Relaxed structures from a DFT study of Cd on La's site in La2O3 (P-3m1)

They can include metastable forms and reference structures, such as a clean host or a free molecule. Learned potentials proposed many of the starting structures, and made any amorphous part.

A periodic cell (CdLa47O72, charge +1), relaxed in r2SCAN:
120
Lattice="-11.8058 -6.8161 0 0 -13.6322 0 -7.8705 0 12.2532" pbc="T T T"
O -1.939 -3.368 0.043
O -3.852 -13.57 0.125
O -5.834 -10.26 0.063
O -0.791 -12.816 0.746
La -4 -11.28 1.396
La -1.984 -1.275 1.436
La -9.805 -14.745 1.518
La -5.881 -14.748 1.503
La -11.791 -11.382 1.519
La -7.864 -11.364 1.515
La -9.807 -7.963 1.538
La -1.973 -7.994 1.495
La -5.904 -7.944 1.51
La -3.924 -4.577 1.506
La -7.831 -4.529 1.513
Cd -11.405 -17.939 1.627
O -11.782 -15.867 2.117
O -9.766 -5.704 2.132
O -7.843 -15.887 2.169
O -9.823 -12.489 2.191
O -5.896 -12.474 2.157
O -11.795 -9.103 2.17
O -7.864 -9.092 2.168
O -3.962 -9.073 2.194
O -5.888 -5.683 2.178
O -1.957 -5.703 2.161
O -3.935 -2.303 2.159
O -3.749 -11.455 3.787
O -13.783 -7.79 3.814
O -11.893 -18.228 3.938
O -13.756 -14.79 3.945
O -5.877 -14.746 3.938
O -9.831 -14.771 3.964
O -11.807 -11.353 3.978
O -7.844 -11.366 3.966
O -9.828 -7.956 3.953
O -5.898 -7.958 3.966
O -7.865 -4.532 3.967
O -3.918 -4.543 3.959
La -11.798 -15.931 4.59
La -7.845 -15.887 4.614
La -13.77 -12.52 4.602
La -9.824 -12.489 4.628
La -5.836 -12.474 4.58
La -11.828 -9.058 4.595
La -7.858 -9.094 4.621
La -3.915 -9.122 4.597
La -9.853 -5.672 4.578
La -5.89 -5.685 4.615
La -3.914 -2.255 4.596
La -13.733 -19.3 4.869
O -15.732 -20.429 6.123
O -9.883 -17.07 6.108
O -13.78 -17.039 6.13
O -11.808 -13.648 6.135
O -7.835 -13.635 6.137
O -5.793 -10.276 6.068
O -9.822 -10.214 6.112
O -13.792 -10.109 6.081
O -11.806 -6.833 6.1
O -7.862 -6.82 6.128
O -3.919 -6.837 6.102
O -5.883 -3.382 6.11
La -9.85 -14.752 7.63
La -13.765 -14.747 7.618
La -11.792 -11.358 7.602
La -7.859 -11.379 7.637
La -15.762 -11.32 7.614
La -9.802 -7.971 7.614
La -5.877 -7.947 7.632
La -7.872 -4.567 7.59
La -5.928 -1.109 7.638
La -15.738 -18.152 7.676
La -13.779 -7.979 7.676
La -11.759 -4.53 7.669
O -13.797 -12.464 8.246
O -15.72 -15.882 8.316
O -11.805 -15.9 8.306
O -9.832 -12.485 8.26
O -5.887 -12.478 8.329
O -15.781 -9.061 8.316
O -11.788 -9.087 8.271
O -7.827 -9.112 8.276
O -13.745 -5.68 8.263
O -9.826 -5.698 8.287
O -5.889 -5.676 8.27
O -7.885 -2.29 8.271
O -11.83 -11.377 10.035
O -7.875 -4.563 10.045
O -15.707 -18.163 10.09
O -17.708 -14.765 10.08
O -9.844 -14.756 10.101
O -13.741 -14.729 10.096
O -7.868 -11.356 10.1
O -15.744 -11.331 10.077
O -13.798 -7.957 10.091
O -9.795 -7.961 10.059
O -17.759 -7.915 10.132
O -11.771 -4.539 10.095
La -11.811 -15.911 10.726
La -17.71 -12.499 10.733
La -13.802 -12.466 10.693
La -15.789 -9.052 10.744
La -11.785 -9.082 10.713
La -13.752 -5.685 10.741
La -9.815 -5.723 10.736
La -7.883 -2.335 10.68
La -17.67 -19.243 10.765
La -15.724 -15.882 10.755
La -9.857 -12.443 10.754
La -7.845 -9.1 10.766
O -17.617 -17.01 12.195
O -19.657 -13.603 12.23
O -15.739 -13.612 12.246
O -17.713 -10.241 12.236
O -10.101 -10.141 12.199
O -15.711 -6.817 12.237
O -11.805 -6.815 12.235
O -13.748 -3.406 12.239
O -7.832 -0.124 12.181

A periodic cell (CdLa47O72, atomic moments summing to 0.9 μB), relaxed in r2SCAN:
120
Lattice="-11.8058 -6.8161 0 0 -13.6322 0 -7.8705 0 12.2532" pbc="T T T"
O -5.851 -10.244 0.03
O -7.875 -6.814 0.001
O -1.942 -3.39 0.015
O -1.662 -12.505 1.244
La -3.892 -11.337 1.418
La -9.831 -14.799 1.501
La -5.894 -14.761 1.484
La -11.795 -11.385 1.507
La -7.848 -11.378 1.49
La -9.822 -7.955 1.52
La -5.891 -7.965 1.496
La -1.955 -7.988 1.487
La -3.938 -4.569 1.499
La -7.886 -4.539 1.501
La -1.971 -1.23 1.462
Cd -11.699 -18.112 1.715
O -11.788 -15.949 2.124
O -5.854 -12.469 2.143
O -9.868 -5.674 2.123
O -7.863 -15.906 2.18
O -9.825 -12.514 2.156
O -11.799 -9.103 2.171
O -7.865 -9.099 2.154
O -3.939 -9.111 2.178
O -5.905 -5.689 2.161
O -1.968 -5.688 2.165
O -3.939 -2.299 2.166
O -3.763 -11.449 3.817
O -9.844 -14.778 3.947
O -5.894 -14.753 3.943
O -7.844 -11.379 3.931
O -9.823 -7.955 3.945
O -5.894 -7.969 3.946
O -13.779 -7.841 3.864
O -13.755 -14.784 3.955
O -11.804 -11.365 3.957
O -7.883 -4.555 3.955
O -3.936 -4.548 3.952
O -11.878 -18.222 4.071
La -11.794 -15.923 4.601
La -7.861 -15.9 4.61
La -13.775 -12.507 4.602
La -9.825 -12.499 4.603
La -5.845 -12.482 4.567
La -11.817 -9.08 4.601
La -7.857 -9.111 4.604
La -3.918 -9.127 4.59
La -9.853 -5.681 4.589
La -5.901 -5.695 4.599
La -3.93 -2.264 4.593
La -13.747 -19.33 4.832
O -5.823 -10.283 6.039
O -13.82 -17.036 6.135
O -9.841 -17.037 6.112
O -11.791 -13.632 6.125
O -7.854 -13.633 6.132
O -3.938 -13.614 6.121
O -9.823 -10.236 6.091
O -13.798 -10.145 6.073
O -11.81 -6.875 6.104
O -7.861 -6.829 6.118
O -3.931 -6.827 6.099
O -5.902 -3.392 6.102
La -13.795 -14.761 7.604
La -9.848 -14.743 7.642
La -11.782 -11.378 7.635
La -7.877 -11.383 7.646
La -15.755 -11.343 7.618
La -9.823 -7.959 7.603
La -5.908 -7.943 7.628
La -11.78 -4.519 7.646
La -7.868 -4.548 7.59
La -5.92 -1.105 7.641
La -15.75 -18.165 7.657
La -13.778 -7.983 7.665
O -13.782 -12.471 8.247
O -13.75 -5.684 8.238
O -15.765 -15.899 8.28
O -11.809 -15.893 8.275
O -9.827 -12.488 8.288
O -5.907 -12.478 8.328
O -15.778 -9.077 8.302
O -11.8 -9.105 8.266
O -7.854 -9.119 8.267
O -9.836 -5.668 8.25
O -5.897 -5.671 8.266
O -7.876 -2.278 8.281
O -13.784 -14.756 10.02
O -9.812 -7.911 9.998
O -7.874 -4.56 10.048
O -15.715 -18.185 10.06
O -17.736 -14.744 10.061
O -9.846 -14.744 10.102
O -11.798 -11.392 10.084
O -7.884 -11.363 10.126
O -15.744 -11.347 10.073
O -17.743 -7.923 10.12
O -13.814 -7.941 10.076
O -11.796 -4.537 10.069
La -15.762 -15.896 10.734
La -11.837 -15.874 10.723
La -17.705 -12.498 10.729
La -13.773 -12.505 10.715
La -15.777 -9.076 10.745
La -11.783 -9.078 10.714
La -13.763 -5.676 10.732
La -9.836 -5.696 10.718
La -7.891 -2.322 10.699
La -17.691 -19.244 10.788
La -9.829 -12.465 10.842
La -7.894 -9.093 10.768
O -17.549 -16.988 12.138
O -10.027 -9.95 12.101
O -13.769 -17.031 12.23
O -11.927 -13.707 12.224
O -15.731 -13.629 12.242
O -17.717 -10.236 12.234
O -11.808 -6.805 12.231
O -7.883 -6.815 12.244
O -7.844 -0.166 12.161

A periodic cell (CdLa47O72, charge -3), relaxed in r2SCAN:
120
Lattice="-11.8058 -6.8161 0 0 -13.6322 0 -7.8705 0 12.2532" pbc="T T T"
O -9.395 -16.805 0.003
O -11.822 -13.673 0.029
O -3.884 -13.628 0.027
O -2.389 -9.959 0.003
O -7.892 -6.777 0.027
O -3.994 -6.756 0.003
O -1.986 -3.49 0.004
O -5.816 -3.385 0.004
O -0.013 -0.5 0.006
Cd -11.803 -18.177 1.172
La -5.855 -14.75 1.547
La -7.867 -11.359 1.52
La -5.938 -7.921 1.548
La -3.93 -4.544 1.52
La -9.826 -14.847 1.569
La -11.81 -11.41 1.55
La -3.871 -11.313 1.567
La -1.97 -8.01 1.568
La -9.908 -7.923 1.567
La -7.915 -4.511 1.567
La -1.911 -1.112 1.567
O -9.816 -12.524 2.184
O -5.885 -12.466 2.184
O -7.901 -9.09 2.185
O -5.912 -5.655 2.205
O -1.977 -5.704 2.206
O -3.905 -2.272 2.206
O -7.791 -15.867 2.28
O -11.801 -15.811 2.311
O -2.047 -12.541 2.309
O -11.807 -9.174 2.282
O -4.003 -9.041 2.281
O -9.754 -5.729 2.309
O -13.805 -14.773 4.038
O -9.791 -14.775 4.037
O -5.838 -14.728 3.995
O -11.798 -11.435 3.997
O -7.867 -11.361 3.969
O -3.949 -11.319 4.036
O -13.748 -7.979 4.037
O -9.862 -7.987 4.037
O -5.965 -7.918 3.996
O -7.854 -4.513 4.036
O -3.932 -4.544 3.968
La -13.804 -19.329 4.643
La -11.801 -15.865 4.645
La -9.821 -12.511 4.642
La -5.893 -12.477 4.645
La -7.886 -9.093 4.643
La -9.802 -5.701 4.645
O -11.803 -18.176 4.743
La -7.812 -15.882 4.691
La -13.79 -12.505 4.651
La -11.81 -9.148 4.691
La -3.98 -9.052 4.692
La -5.898 -5.658 4.65
La -3.914 -2.285 4.651
O -7.823 -13.612 6.147
O -13.793 -10.269 6.131
O -9.836 -10.273 6.146
O -5.94 -10.197 6.146
O -3.959 -6.771 6.131
O -5.848 -3.405 6.131
O -11.801 -13.644 6.163
O -15.727 -6.81 6.163
O -7.878 -6.813 6.162
O -13.957 -16.92 6.27
O -11.812 -7.037 6.269
O -9.636 -3.305 6.269
La -11.8 -4.547 7.535
La -13.749 -7.941 7.65
La -15.73 -18.134 7.659
La -13.772 -14.789 7.651
La -9.802 -14.796 7.661
La -15.738 -11.36 7.668
La -11.784 -11.415 7.682
La -7.866 -11.36 7.664
La -9.876 -7.963 7.66
La -5.952 -7.939 7.682
La -7.885 -4.532 7.651
La -5.86 -1.093 7.684
O -15.783 -15.851 8.328
O -11.79 -15.933 8.262
O -13.78 -12.494 8.321
O -9.818 -12.514 8.327
O -5.891 -12.472 8.328
O -11.824 -9.155 8.326
O -15.733 -9.097 8.32
O -7.891 -9.092 8.325
O -13.751 -5.653 8.262
O -9.864 -5.676 8.264
O -5.893 -5.672 8.321
O -7.798 -2.259 8.329
O -7.867 -11.359 10.036
O -15.73 -18.176 10.079
O -17.773 -14.758 10.108
O -13.7 -14.751 10.081
O -9.84 -14.772 10.08
O -15.738 -11.358 10.113
O -11.779 -11.422 10.108
O -17.664 -7.898 10.11
O -13.819 -7.898 10.078
O -9.835 -7.945 10.079
O -7.888 -4.613 10.082
O -11.802 -4.542 10.055
La -11.777 -15.922 10.746
La -9.865 -5.691 10.747
La -13.764 -5.649 10.746
La -17.705 -19.271 10.822
La -15.724 -15.866 10.763
La -17.715 -12.503 10.772
La -13.759 -12.5 10.771
La -9.802 -12.516 10.822
La -15.739 -9.071 10.771
La -11.841 -9.092 10.762
La -7.902 -9.107 10.821
La -7.843 -2.302 10.763
O -15.678 -13.616 12.247
O -17.722 -10.284 12.25
O -13.815 -10.177 12.246

A periodic cell (CdLa47O72, charge -2, atomic moments summing to 0.6 μB), relaxed in r2SCAN:
120
Lattice="-11.8058 -6.8161 0 0 -13.6322 0 -7.8705 0 12.2532" pbc="T T T"
O -11.821 -13.7 0.048
O -3.871 -13.61 0.046
O -7.92 -6.77 0.049
O -3.962 -6.801 0.015
O -5.878 -3.392 0.016
O -1.968 -3.434 0.015
Cd -11.807 -18.175 1.406
La -9.852 -14.838 1.542
La -5.875 -14.76 1.524
La -11.814 -11.389 1.526
La -7.872 -11.36 1.512
La -3.871 -11.336 1.539
La -1.968 -8.007 1.539
La -9.89 -7.905 1.541
La -5.926 -7.931 1.528
La -7.92 -4.518 1.537
La -3.936 -4.543 1.513
La -1.919 -1.104 1.538
O -7.83 -15.877 2.231
O -9.829 -12.522 2.168
O -5.888 -12.475 2.167
O -11.802 -9.137 2.231
O -7.898 -9.085 2.17
O -3.981 -9.067 2.232
O -5.92 -5.662 2.181
O -1.975 -5.701 2.181
O -3.912 -2.265 2.181
O -11.81 -15.974 2.253
O -1.907 -12.462 2.251
O -9.898 -5.64 2.251
O -13.788 -14.773 3.984
O -9.831 -14.775 3.987
O -5.865 -14.741 3.97
O -11.803 -11.406 3.97
O -7.872 -11.361 3.956
O -3.935 -11.351 3.986
O -13.763 -7.958 3.983
O -9.848 -7.953 3.986
O -5.947 -7.931 3.972
O -7.87 -4.53 3.982
O -3.936 -4.543 3.958
La -13.801 -19.332 4.639
La -11.812 -15.869 4.641
La -13.784 -12.505 4.627
La -9.831 -12.509 4.622
La -5.898 -12.483 4.621
La -7.888 -9.089 4.624
La -9.808 -5.69 4.639
La -5.907 -5.667 4.628
La -3.923 -2.273 4.628
O -11.808 -18.174 4.725
La -7.842 -15.888 4.662
La -11.807 -9.12 4.66
La -3.966 -9.072 4.663
O -11.808 -13.637 6.14
O -7.849 -13.624 6.125
O -13.782 -10.246 6.116
O -9.842 -10.247 6.124
O -5.922 -10.211 6.126
O -15.736 -6.812 6.141
O -7.877 -6.81 6.14
O -3.95 -6.797 6.116
O -5.881 -3.404 6.116
O -13.969 -16.913 6.237
O -11.818 -7.045 6.238
O -9.631 -3.304 6.237
La -11.805 -4.544 7.535
La -15.742 -11.359 7.647
La -13.748 -7.953 7.647
La -15.741 -18.135 7.657
La -13.787 -14.789 7.651
La -9.803 -14.79 7.654
La -11.795 -11.404 7.669
La -7.87 -11.36 7.661
La -9.873 -7.97 7.656
La -5.946 -7.938 7.668
La -7.881 -4.521 7.651
La -5.869 -1.105 7.669
O -15.788 -15.859 8.338
O -11.796 -15.936 8.253
O -13.787 -12.494 8.307
O -9.82 -12.502 8.318
O -5.907 -12.478 8.32
O -15.735 -9.1 8.305
O -11.82 -9.149 8.337
O -7.884 -9.1 8.319
O -13.75 -5.655 8.253
O -9.871 -5.67 8.256
O -5.894 -5.669 8.306
O -7.809 -2.253 8.338
O -15.734 -18.187 10.079
O -13.72 -14.754 10.091
O -9.85 -14.767 10.076
O -17.767 -14.744 10.094
O -15.742 -11.358 10.097
O -11.798 -11.42 10.094
O -7.871 -11.36 10.078
O -17.661 -7.912 10.094
O -13.812 -7.909 10.089
O -9.832 -7.936 10.078
O -7.887 -4.597 10.092
O -11.807 -4.54 10.077
La -11.783 -15.916 10.736
La -13.77 -5.652 10.737
La -9.864 -5.687 10.74
La -17.717 -19.287 10.813
La -15.748 -15.881 10.766
La -17.71 -12.497 10.76
La -13.772 -12.494 10.76
La -9.814 -12.499 10.811
La -15.744 -9.084 10.758
La -11.822 -9.102 10.764
La -7.887 -9.107 10.81
La -7.848 -2.276 10.765
O -17.408 -16.856 12.2
O -15.709 -13.622 12.243
O -17.716 -10.258 12.243
O -13.801 -10.197 12.242
O -10.147 -10.051 12.199
O -7.864 -0.352 12.201

A periodic cell (CdLa23O36, charge -1), relaxed in r2SCAN:
60
Lattice="7.8705 0 -6.1266 -3.9353 6.8161 -6.1266 3.9353 6.8161 6.1266" pbc="T T T"
O 1.947 5.813 -8.384
O 5.917 5.767 -8.326
O 3.845 9.046 -8.118
La 3.946 4.573 -7.636
La 5.882 7.977 -7.627
La 1.945 7.942 -7.423
O 5.754 3.695 -6.289
O 1.944 3.473 -6.132
O -0.011 6.812 -6.1
O 3.916 6.758 -6.092
O 7.893 6.809 -6.07
O 5.923 10.225 -6.091
O 6.003 1.193 -4.67
La 5.942 12.476 -4.657
La 3.924 2.28 -4.642
La 5.903 5.63 -4.623
La -1.983 5.731 -4.612
La 1.945 5.655 -4.558
La -0.068 9.133 -4.579
La 3.959 9.086 -4.607
La 7.893 9.063 -4.573
Cd 7.856 2.273 -4.346
O 7.901 4.458 -3.993
O 5.91 7.94 -3.961
O -2.053 8.028 -3.975
O 1.957 7.971 -4.008
O 3.973 11.343 -3.987
O -0.024 4.529 -3.903
O 3.902 4.515 -3.938
O 7.88 11.339 -3.938
O 4.053 2.174 -2.264
O 1.942 5.702 -2.156
O 5.913 5.66 -2.209
O -0.012 9.054 -2.157
O 3.941 9.088 -2.193
O 2.042 12.486 -2.218
O -0.021 2.266 -2.084
O 9.796 5.721 -2.088
O 7.885 9.055 -2.101
La 1.961 1.14 -1.468
La 3.921 4.498 -1.508
La 7.847 4.548 -1.503
La 5.906 7.913 -1.507
La 1.974 7.957 -1.513
La 0.034 11.386 -1.494
La 3.965 11.364 -1.54
La -0.043 4.538 -1.437
La 9.872 7.987 -1.319
O 2.203 3.418 -0.15
O 0.189 13.372 -0.146
O 5.823 3.442 0.027
O 7.689 6.739 -0.01
O 3.938 6.842 0.002
O 1.992 10.19 -0.009
La 5.906 5.693 1.512
La 3.907 9.096 1.548
La 1.95 5.696 1.561
O 3.905 4.574 2.214
O 1.979 7.95 2.22
O 5.885 7.993 2.187

A periodic cell (CdLa47O72, charge +2, atomic moments summing to 0.9 μB), relaxed in r2SCAN:
120
Lattice="-11.8058 -6.8161 0 0 -13.6322 0 -7.8705 0 12.2532" pbc="T T T"
O -3.891 -13.601 0.004
O -9.829 -10.211 0.002
O -3.876 -6.877 0.049
O -7.966 -13.676 0.098
O -1.786 -10.229 0.084
O -11.797 -13.935 0.242
Cd -11.861 -18.527 1.125
La -5.92 -14.767 1.522
La -9.775 -14.743 1.495
La -11.805 -11.357 1.521
La -3.866 -11.369 1.531
La -7.858 -11.347 1.52
La -5.908 -7.956 1.526
La -9.835 -7.94 1.526
La -2.015 -7.931 1.487
La -7.958 -4.549 1.513
La -3.97 -4.527 1.506
La -1.98 -1.138 1.526
O -5.942 -5.674 2.147
O -1.99 -5.67 2.143
O -7.874 -15.91 2.204
O -9.829 -12.478 2.176
O -5.875 -12.486 2.152
O -1.909 -12.515 2.222
O -11.806 -9.088 2.167
O -7.867 -9.079 2.191
O -3.925 -9.088 2.174
O -9.951 -5.666 2.17
O -3.953 -2.259 2.175
O -11.748 -16.863 2.752
O -11.819 -17.807 3.753
O -13.669 -14.777 3.894
O -9.952 -14.774 3.923
O -3.932 -11.351 3.947
O -11.813 -11.339 3.932
O -7.901 -4.549 3.938
O -3.958 -4.54 3.946
O -5.928 -14.758 3.976
O -7.859 -11.356 3.97
O -13.783 -7.972 3.974
O -9.832 -7.95 3.97
O -5.883 -7.938 3.983
La -13.819 -19.34 4.616
La -7.909 -15.9 4.617
La -13.788 -12.466 4.595
La -9.84 -12.468 4.609
La -5.892 -12.488 4.607
La -11.807 -9.089 4.609
La -7.857 -9.085 4.625
La -3.901 -9.078 4.613
La -9.822 -5.696 4.595
La -5.924 -5.656 4.6
La -3.957 -2.272 4.615
La -11.824 -15.7 5.023
O -11.819 -6.56 5.962
O -15.674 -20.407 6.064
O -9.9 -17.068 6.082
O -13.749 -17.044 6.084
O -7.933 -13.678 6.134
O -15.662 -13.631 6.139
O -11.828 -13.546 6.123
O -13.776 -10.246 6.126
O -9.853 -10.226 6.122
O -5.871 -10.215 6.129
O -7.931 -6.76 6.106
O -5.938 -3.408 6.12
La -15.756 -18.167 7.635
La -15.723 -11.353 7.635
La -7.863 -11.361 7.625
La -11.795 -11.314 7.639
La -5.889 -7.959 7.643
La -13.819 -7.932 7.642
La -5.936 -1.169 7.632
La -13.831 -14.694 7.739
La -9.789 -14.738 7.715
La -9.79 -7.947 7.661
La -7.868 -4.576 7.655
La -11.824 -4.547 7.67
O -11.825 -15.862 8.235
O -15.739 -15.901 8.316
O -9.842 -12.483 8.307
O -5.896 -12.527 8.253
O -15.746 -9.079 8.277
O -7.858 -9.086 8.261
O -11.815 -9.008 8.25
O -13.793 -5.674 8.314
O -9.855 -5.678 8.331
O -5.889 -5.672 8.284
O -7.88 -2.32 8.326
O -13.747 -12.444 8.355
O -7.848 -11.38 10.043
O -15.767 -18.181 10.081
O -9.84 -14.773 10.088
O -17.708 -14.745 10.067
O -13.788 -14.719 10.141
O -15.732 -11.364 10.104
O -11.769 -11.297 10.11
O -17.721 -7.977 10.059
O -9.823 -7.957 10.104
O -13.786 -7.929 10.087
O -11.825 -4.536 10.119
O -7.869 -4.615 10.161
La -17.72 -19.351 10.719
La -17.659 -12.497 10.735
La -9.815 -12.496 10.743
La -11.834 -9.036 10.724
La -15.762 -15.912 10.767
La -11.815 -15.884 10.763
La -13.722 -12.429 10.785
La -15.754 -9.082 10.756
La -7.841 -9.133 10.786
La -13.822 -5.653 10.762
La -9.887 -5.678 10.752
La -7.87 -2.3 10.78
O -7.877 -13.672 12.147
O -13.791 -17.025 12.236
O -17.688 -16.931 12.228
O -13.772 -10.199 12.235
O -15.786 -6.818 12.249
O -9.86 -3.397 12.249

A periodic cell (CdLa23O36, charge -3), relaxed in r2SCAN:
60
Lattice="7.8705 0 -6.1266 -3.9353 6.8161 -6.1266 3.9353 6.8161 6.1266" pbc="T T T"
O 5.977 5.787 -8.325
O 2.071 5.539 -8.223
La 1.787 7.827 -7.697
La 5.955 8.007 -7.696
La 4.054 4.534 -7.646
O 3.87 9.046 -7.514
O 5.787 3.582 -6.317
O -0.004 6.768 -6.203
O 6.161 10.247 -6.094
O 3.968 6.562 -6.002
La 3.946 9.013 -4.841
La 1.987 5.659 -4.673
La -0.021 9.236 -4.681
La 3.886 2.215 -4.569
La 5.886 5.6 -4.634
La -1.937 5.792 -4.621
La 7.887 9.092 -4.639
La 5.962 12.472 -4.61
Cd 7.539 2.103 -4.358
O 1.941 7.987 -4.153
O 5.914 7.932 -4.069
O 4.025 11.239 -4.12
O -0.017 4.545 -3.958
O -1.968 8.074 -3.984
O 7.979 11.374 -3.962
O 3.91 4.479 -3.938
O 7.891 4.501 -3.883
O 4.654 0.373 -3.549
O 1.939 5.755 -2.29
O 0.04 9.101 -2.262
O 3.933 9.07 -2.313
O 5.897 5.711 -2.239
O 7.877 9.068 -2.212
O 2.06 12.462 -2.236
O 0.003 2.29 -2.108
O 9.813 5.704 -2.088
O 3.882 2.372 -2.002
La 1.995 7.978 -1.594
La 5.899 7.965 -1.572
La 3.973 11.311 -1.616
La 1.938 1.096 -1.488
La 0.045 4.544 -1.46
La 3.904 4.629 -1.49
La 7.823 4.586 -1.522
La 9.849 7.994 -1.465
La 0.034 11.386 -1.504
O 7.772 6.849 -0.166
O 0.201 13.375 -0.191
O 2.089 3.745 -0.072
O 3.922 6.931 -0.085
O 2.046 10.145 -0.083
O 0.067 6.839 -0.026
O 5.828 10.114 0.008
O 5.727 3.68 0.091
La 6.011 5.713 1.519
La 3.912 9.11 1.498
La 1.93 5.659 1.557
O 3.942 4.651 2.211
O 1.983 7.957 2.23
O 5.813 8 2.223

A periodic cell (CdLa23O36, charge -2, atomic moments summing to 0.6 μB), relaxed in r2SCAN:
60
Lattice="7.8705 0 -6.1266 -3.9353 6.8161 -6.1266 3.9353 6.8161 6.1266" pbc="T T T"
O 1.929 5.666 -8.337
O 5.926 5.682 -8.285
O 3.923 9.075 -7.854
La 1.93 7.917 -7.668
La 5.925 7.936 -7.662
La 3.925 4.513 -7.639
O 5.569 3.517 -6.231
O 3.873 6.646 -6.079
O -0.044 6.781 -6.136
O 6.054 10.248 -6.084
Cd 7.856 2.257 -4.688
La 5.86 5.606 -4.65
La 3.923 9.071 -4.749
La 3.953 2.237 -4.604
La -1.979 5.711 -4.604
La 1.94 5.666 -4.635
La -0.053 9.126 -4.643
La 7.862 9.061 -4.644
La 5.96 12.481 -4.646
O 3.947 11.333 -4.057
O 5.867 7.923 -4.046
O 1.955 7.967 -4.046
O 5.913 1.117 -3.948
O -0.027 4.516 -3.937
O 3.883 4.504 -3.934
O 7.844 4.51 -3.934
O -1.997 7.963 -3.938
O 7.901 11.326 -3.932
O 3.92 9.076 -2.288
O 3.912 2.219 -2.165
O -0.017 2.257 -2.187
O 1.908 5.705 -2.215
O 5.897 5.695 -2.208
O 9.792 5.689 -2.154
O 7.843 9.019 -2.221
O 0.005 9.054 -2.205
O 2.017 12.5 -2.224
La 5.867 7.949 -1.554
La 1.974 7.95 -1.556
La 3.93 11.322 -1.562
La 1.918 1.12 -1.452
La 0.001 4.502 -1.455
La 3.904 4.539 -1.513
La 7.836 4.562 -1.534
La 9.836 7.966 -1.459
La 0.011 11.361 -1.509
O 2.213 3.598 -0.115
O 3.928 6.874 -0.051
O 2.012 10.166 -0.052
O 5.822 10.198 -0.056
O 0.05 13.282 -0.1
O 5.771 3.506 0.047
O 0.033 6.783 -0.007
O 7.838 6.852 -0.017
La 1.914 5.65 1.524
La 5.895 5.678 1.487
La 3.927 9.076 1.494
O 3.913 4.577 2.192
O 1.973 7.935 2.189
O 5.883 7.955 2.186

A periodic cell (CdLa23O36, charge -2, atomic moments summing to 0.6 μB), relaxed in r2SCAN:
60
Lattice="7.8705 0 -6.1266 -3.9353 6.8161 -6.1266 3.9353 6.8161 6.1266" pbc="T T T"
O 1.939 5.698 -8.358
O 5.933 5.714 -8.312
O 3.933 9.109 -8.029
La 3.934 4.546 -7.662
La 1.957 7.949 -7.693
La 5.922 7.972 -7.695
O 5.589 3.566 -6.254
O -0.026 6.801 -6.16
O 3.885 6.734 -6.118
O 6.015 10.248 -6.116
Cd 7.871 2.283 -4.65
La 5.87 5.641 -4.667
La 1.942 5.706 -4.654
La 3.929 9.101 -4.742
La 7.873 9.09 -4.659
La -0.035 9.16 -4.669
La 5.966 12.508 -4.667
La 3.959 2.267 -4.631
La -1.974 5.725 -4.629
O 1.955 7.997 -4.051
O 3.958 11.366 -4.056
O 5.902 1.135 -3.983
O -0.014 4.545 -3.952
O 3.887 4.54 -3.962
O 7.853 4.579 -3.971
O -1.957 7.977 -3.981
O 5.881 7.953 -4.047
O 7.904 11.35 -3.957
O 3.933 9.106 -2.293
O 3.924 2.248 -2.186
O -0.007 2.286 -2.2
O 1.918 5.734 -2.231
O 5.903 5.72 -2.223
O 9.81 5.721 -2.176
O 0.01 9.088 -2.233
O 7.858 9.05 -2.23
O 2.021 12.533 -2.24
La 7.85 4.583 -1.568
La 1.976 7.982 -1.569
La 5.883 7.975 -1.565
La 3.942 11.36 -1.569
La 1.932 1.151 -1.468
La 0.009 4.531 -1.465
La 3.912 4.565 -1.536
La 9.846 7.995 -1.468
La 0.014 11.384 -1.53
O 2.219 3.635 -0.137
O 3.943 6.899 -0.066
O 2.012 10.197 -0.069
O 5.834 10.228 -0.066
O 0.055 13.312 -0.126
O 5.829 3.512 0.005
O 0.035 6.837 -0.029
O 7.85 6.869 -0.027
La 1.934 5.681 1.497
La 5.918 5.709 1.466
La 3.928 9.108 1.476
O 3.937 4.609 2.164
O 1.981 7.965 2.176
O 5.89 7.984 2.168

A periodic cell (CdLa23O36, charge -2, atomic moments summing to 0.6 μB), relaxed in r2SCAN:
60
Lattice="7.8705 0 -6.1266 -3.9353 6.8161 -6.1266 3.9353 6.8161 6.1266" pbc="T T T"
O 1.945 5.695 -8.309
O 5.933 5.704 -8.254
O 3.93 9.1 -8.093
La 1.957 7.951 -7.657
La 5.913 7.971 -7.659
La 3.935 4.542 -7.617
O 5.588 3.555 -6.195
O -0.012 6.792 -6.117
O 3.89 6.765 -6.084
O 5.982 10.233 -6.084
La 3.937 9.099 -4.679
La 3.945 2.277 -4.578
Cd 7.86 2.288 -4.558
La 5.87 5.643 -4.618
La -1.97 5.713 -4.578
La 1.935 5.704 -4.602
La 7.874 9.077 -4.602
La -0.031 9.151 -4.618
La 5.959 12.505 -4.62
O 5.887 7.946 -3.997
O 1.957 7.993 -4.004
O 3.963 11.367 -4.001
O 5.88 1.124 -3.95
O -0.01 4.537 -3.909
O 3.886 4.55 -3.919
O 7.858 4.575 -3.947
O -1.933 7.959 -3.946
O 7.896 11.341 -3.914
O 1.921 5.73 -2.186
O 5.908 5.712 -2.181
O 0.007 9.084 -2.182
O 3.932 9.1 -2.237
O 7.861 9.052 -2.176
O 2.02 12.527 -2.187
O -0.004 2.284 -2.145
O 3.923 2.256 -2.129
O 9.812 5.718 -2.123
La 3.915 4.568 -1.494
La 7.854 4.568 -1.529
La 1.97 7.974 -1.525
La 5.89 7.968 -1.524
La 0.012 11.38 -1.493
La 3.938 11.362 -1.527
La 1.926 1.142 -1.415
La 0.019 4.527 -1.414
La 9.851 7.997 -1.418
O 2.225 3.649 -0.075
O 0.066 13.301 -0.081
O 5.867 3.499 0.037
O 0.043 6.838 0.018
O 3.945 6.889 -0.017
O 7.836 6.857 0.009
O 2.006 10.184 -0.019
O 5.838 10.221 -0.021
La 5.925 5.709 1.523
La 3.931 9.098 1.537
La 1.951 5.683 1.55
O 3.949 4.599 2.211
O 1.982 7.968 2.225
O 5.89 7.978 2.217
